Relaxed structures: Ca2Ni3CuSi2

Superlattices of Ca2Ni3CuSi2 and Ca2Ni3CuGe2 were built with (0001) interfaces. Each has n planes of Si and then n of Ge, and n was varied. Each stands free: its atoms and lattice relaxed, so the two kinds of layer share one in-plane lattice. The two pure crystals are given unstrained, in the same structure.

Ca2Ni3CuSi2 (P3m1), relaxed in PBEsol:
{"group": "P3m1", "cell": {"a": 3.967, "c": 9.789}, "sites": [["Ca", "1a", 0, 0, 0.0008], ["Ca", "1b", "1/3", "2/3", 0.4925], ["Cu", "1b", "1/3", "2/3", 0.7913], ["Ni", "1a", 0, 0, 0.284], ["Ni", "1a", 0, 0, 0.7087], ["Ni", "1b", "1/3", "2/3", 0.2038], ["Si", "1c", "2/3", "1/3", 0.244], ["Si", "1c", "2/3", "1/3", 0.7302]]}

Ca2Ni3CuSi2 (P3m1), relaxed in HSE06:
{"group": "P3m1", "cell": {"a": 4.009, "c": 9.805}, "sites": [["Ca", "1a", 0, 0, 0.0012], ["Ca", "1b", "1/3", "2/3", 0.4923], ["Cu", "1b", "1/3", "2/3", 0.7889], ["Ni", "1a", 0, 0, 0.282], ["Ni", "1a", 0, 0, 0.7105], ["Ni", "1b", "1/3", "2/3", 0.2056], ["Si", "1c", "2/3", "1/3", 0.244], ["Si", "1c", "2/3", "1/3", 0.7307]]}

Ca2Ni3CuSiGe (P3m1), 1 + 1 superlattice, relaxed in PBEsol:
{"group": "P3m1", "cell": {"a": 4.015, "c": 9.754}, "sites": [["Ca", "1b", "1/3", "2/3", 0.9988], ["Ca", "1c", "2/3", "1/3", 0.494], ["Cu", "1c", "2/3", "1/3", 0.7899], ["Ge", "1a", 0, 0, 0.2441], ["Ni", "1b", "1/3", "2/3", 0.2845], ["Ni", "1b", "1/3", "2/3", 0.7094], ["Ni", "1c", "2/3", "1/3", 0.2031], ["Si", "1a", 0, 0, 0.7314]]}

Ca2Ni3CuSiGe (P3m1), 1 + 1 superlattice, relaxed in HSE06:
{"group": "P3m1", "cell": {"a": 4.059, "c": 9.773}, "sites": [["Ca", "1b", "1/3", "2/3", 0.9984], ["Ca", "1c", "2/3", "1/3", 0.4947], ["Cu", "1c", "2/3", "1/3", 0.7876], ["Ge", "1a", 0, 0, 0.2442], ["Ni", "1b", "1/3", "2/3", 0.2822], ["Ni", "1b", "1/3", "2/3", 0.7111], ["Ni", "1c", "2/3", "1/3", 0.2052], ["Si", "1a", 0, 0, 0.7318]]}

Ca2Ni3CuSiGe (P3m1), 2 + 2 superlattice, relaxed in r2SCAN:
{"group": "P3m1", "cell": {"a": 4.028, "c": 19.714}, "sites": [["Ca", "1b", "1/3", "2/3", 0.5006], ["Ca", "1b", "1/3", "2/3", 0.9985], ["Ca", "1c", "2/3", "1/3", 0.2474], ["Ca", "1c", "2/3", "1/3", 0.7468], ["Cu", "1c", "2/3", "1/3", 0.3967], ["Cu", "1c", "2/3", "1/3", 0.8936], ["Ge", "1a", 0, 0, 0.1218], ["Ge", "1a", 0, 0, 0.3637], ["Ni", "1b", "1/3", "2/3", 0.1412], ["Ni", "1b", "1/3", "2/3", 0.3554], ["Ni", "1b", "1/3", "2/3", 0.6408], ["Ni", "1b", "1/3", "2/3", 0.8554], ["Ni", "1c", "2/3", "1/3", 0.1019], ["Ni", "1c", "2/3", "1/3", 0.6034], ["Si", "1a", 0, 0, 0.6223], ["Si", "1a", 0, 0, 0.8656]]}

Ca2Ni3CuSiGe (P3m1), 2 + 2 superlattice, relaxed in PBEsol:
{"group": "P3m1", "cell": {"a": 4.015, "c": 19.49}, "sites": [["Ca", "1b", "1/3", "2/3", 0.5005], ["Ca", "1b", "1/3", "2/3", 0.9985], ["Ca", "1c", "2/3", "1/3", 0.2473], ["Ca", "1c", "2/3", "1/3", 0.7468], ["Cu", "1c", "2/3", "1/3", 0.3974], ["Cu", "1c", "2/3", "1/3", 0.8943], ["Ge", "1a", 0, 0, 0.1219], ["Ge", "1a", 0, 0, 0.3637], ["Ni", "1b", "1/3", "2/3", 0.1421], ["Ni", "1b", "1/3", "2/3", 0.3544], ["Ni", "1b", "1/3", "2/3", 0.6417], ["Ni", "1b", "1/3", "2/3", 0.8545], ["Ni", "1c", "2/3", "1/3", 0.1013], ["Ni", "1c", "2/3", "1/3", 0.6027], ["Si", "1a", 0, 0, 0.6224], ["Si", "1a", 0, 0, 0.8655]]}

Ca2Ni3CuSiGe (P3m1), 2 + 2 superlattice, relaxed in HSE06:
{"group": "P3m1", "cell": {"a": 4.047, "c": 19.687}, "sites": [["Ca", "1b", "1/3", "2/3", 0.5008], ["Ca", "1b", "1/3", "2/3", 0.9986], ["Ca", "1c", "2/3", "1/3", 0.2475], ["Ca", "1c", "2/3", "1/3", 0.7469], ["Cu", "1c", "2/3", "1/3", 0.3968], ["Cu", "1c", "2/3", "1/3", 0.8937], ["Ge", "1a", 0, 0, 0.1219], ["Ge", "1a", 0, 0, 0.3637], ["Ni", "1b", "1/3", "2/3", 0.1412], ["Ni", "1b", "1/3", "2/3", 0.3553], ["Ni", "1b", "1/3", "2/3", 0.6411], ["Ni", "1b", "1/3", "2/3", 0.8552], ["Ni", "1c", "2/3", "1/3", 0.1019], ["Ni", "1c", "2/3", "1/3", 0.6034], ["Si", "1a", 0, 0, 0.6223], ["Si", "1a", 0, 0, 0.8651]]}

Ca2Ni3CuGe2 (P3m1), relaxed in PBEsol:
{"group": "P3m1", "cell": {"a": 4.057, "c": 9.737}, "sites": [["Ca", "1a", 0, 0, 0.0011], ["Ca", "1b", "1/3", "2/3", 0.4923], ["Cu", "1b", "1/3", "2/3", 0.793], ["Ge", "1c", "2/3", "1/3", 0.2445], ["Ge", "1c", "2/3", "1/3", 0.7266], ["Ni", "1a", 0, 0, 0.2835], ["Ni", "1a", 0, 0, 0.7097], ["Ni", "1b", "1/3", "2/3", 0.2044]]}

Ca2Ni3CuGe2 (P3m1), relaxed in HSE06:
{"group": "P3m1", "cell": {"a": 4.102, "c": 9.766}, "sites": [["Ca", "1a", 0, 0, 0.0007], ["Ca", "1b", "1/3", "2/3", 0.4928], ["Cu", "1b", "1/3", "2/3", 0.7904], ["Ge", "1c", "2/3", "1/3", 0.2444], ["Ge", "1c", "2/3", "1/3", 0.7285], ["Ni", "1a", 0, 0, 0.2817], ["Ni", "1a", 0, 0, 0.7108], ["Ni", "1b", "1/3", "2/3", 0.206]]}
